Relaxed structures: NiGe

Films of NiGe with (010) faces were cut to different thicknesses. Each has the bulk's composition, and bare surfaces. The in-plane lattice was held at the bulk's, and all atoms relaxed.

The (010) surface of NiGe (Pnma), 3.5 Å film, relaxed in PBE (GPAW):
8
Lattice="5.8317 0 0 0 5.3757 0 0 0 14.7481" pbc="T T F"
Ge 2.916 1.344 6.039
Ge 0 4.032 6.039
Ni 1.458 0 7.374
Ni 4.374 0 7.374
Ni 1.458 2.688 7.374
Ni 4.374 2.688 7.374
Ge 0 1.344 8.709
Ge 2.916 4.032 8.709
